Relaxed structures: Ti4Pt3NiGe4

In Ti4Pt3NiGe4, every Ti atom was replaced by Zr or Hf. Each began in the structure of Ti4Pt3NiGe4, and the atoms and the lattice relaxed within its symmetry.

Ti4Pt3NiGe4 (R3m), relaxed in SCAN (VASP):
{"group": "R3m", "cell": {"a": 4.126, "c": 40.383}, "sites": [["Ge", "3a", 0, 0, 0.1218], ["Ge", "3a", 0, 0, 0.3775], ["Ge", "3a", 0, 0, 0.626], ["Ge", "3a", 0, 0, 0.8742], ["Ni", "3a", 0, 0, 0.0625], ["Pt", "3a", 0, 0, 0.3142], ["Pt", "3a", 0, 0, 0.5625], ["Pt", "3a", 0, 0, 0.8108], ["Ti", "3a", 0, 0, 0.003], ["Ti", "3a", 0, 0, 0.2508], ["Ti", "3a", 0, 0, 0.499], ["Ti", "3a", 0, 0, 0.7475]]}

Zr4Pt3NiGe4 (R3m), relaxed in SCAN (VASP):
{"group": "R3m", "cell": {"a": 4.288, "c": 41.979}, "sites": [["Ge", "3a", 0, 0, 0.1256], ["Ge", "3a", 0, 0, 0.3739], ["Ge", "3a", 0, 0, 0.6231], ["Ge", "3a", 0, 0, 0.8778], ["Ni", "3a", 0, 0, 0.9372], ["Pt", "3a", 0, 0, 0.1892], ["Pt", "3a", 0, 0, 0.4376], ["Pt", "3a", 0, 0, 0.686], ["Zr", "3a", 0, 0, 0.2524], ["Zr", "3a", 0, 0, 0.5009], ["Zr", "3a", 0, 0, 0.7493], ["Zr", "3a", 0, 0, 0.9971]]}

Hf4Pt3NiGe4 (R3m), relaxed in SCAN (VASP):
{"group": "R3m", "cell": {"a": 4.249, "c": 41.59}, "sites": [["Ge", "3a", 0, 0, 0.1256], ["Ge", "3a", 0, 0, 0.3739], ["Ge", "3a", 0, 0, 0.6228], ["Ge", "3a", 0, 0, 0.878], ["Hf", "3a", 0, 0, 0.2523], ["Hf", "3a", 0, 0, 0.5009], ["Hf", "3a", 0, 0, 0.7493], ["Hf", "3a", 0, 0, 0.9972], ["Ni", "3a", 0, 0, 0.9372], ["Pt", "3a", 0, 0, 0.1892], ["Pt", "3a", 0, 0, 0.4376], ["Pt", "3a", 0, 0, 0.686]]}

Hf4Pt3NiGe4 (R3m), held on the lattice of Ti4Pt3NiGe4, relaxed in r2SCAN (VASP):
{"group": "R3m", "cell": {"a": 4.154, "c": 40.732}, "sites": [["Ge", "3a", 0, 0, 0.1216], ["Ge", "3a", 0, 0, 0.3776], ["Ge", "3a", 0, 0, 0.6261], ["Ge", "3a", 0, 0, 0.874], ["Hf", "3a", 0, 0, 0.0035], ["Hf", "3a", 0, 0, 0.251], ["Hf", "3a", 0, 0, 0.499], ["Hf", "3a", 0, 0, 0.7472], ["Ni", "3a", 0, 0, 0.0629], ["Pt", "3a", 0, 0, 0.3143], ["Pt", "3a", 0, 0, 0.5624], ["Pt", "3a", 0, 0, 0.8105]]}

Hf4Pt3NiGe4 (R3m), held on the lattice of Ti4Pt3NiGe4, relaxed in PBEsol (Quantum ESPRESSO):
{"group": "R3m", "cell": {"a": 4.129, "c": 40.503}, "sites": [["Ge", "3a", 0, 0, 0.1216], ["Ge", "3a", 0, 0, 0.3776], ["Ge", "3a", 0, 0, 0.6261], ["Ge", "3a", 0, 0, 0.874], ["Hf", "3a", 0, 0, 0.0035], ["Hf", "3a", 0, 0, 0.251], ["Hf", "3a", 0, 0, 0.499], ["Hf", "3a", 0, 0, 0.7471], ["Ni", "3a", 0, 0, 0.0629], ["Pt", "3a", 0, 0, 0.3143], ["Pt", "3a", 0, 0, 0.5624], ["Pt", "3a", 0, 0, 0.8104]]}

Hf4Pt3NiGe4 (R3m), held on the lattice of Ti4Pt3NiGe4, relaxed in SCAN (VASP):
{"group": "R3m", "cell": {"a": 4.126, "c": 40.379}, "sites": [["Ge", "3a", 0, 0, 0.1218], ["Ge", "3a", 0, 0, 0.3775], ["Ge", "3a", 0, 0, 0.6261], ["Ge", "3a", 0, 0, 0.8741], ["Hf", "3a", 0, 0, 0.0034], ["Hf", "3a", 0, 0, 0.2508], ["Hf", "3a", 0, 0, 0.499], ["Hf", "3a", 0, 0, 0.7472], ["Ni", "3a", 0, 0, 0.0629], ["Pt", "3a", 0, 0, 0.3142], ["Pt", "3a", 0, 0, 0.5624], ["Pt", "3a", 0, 0, 0.8105]]}
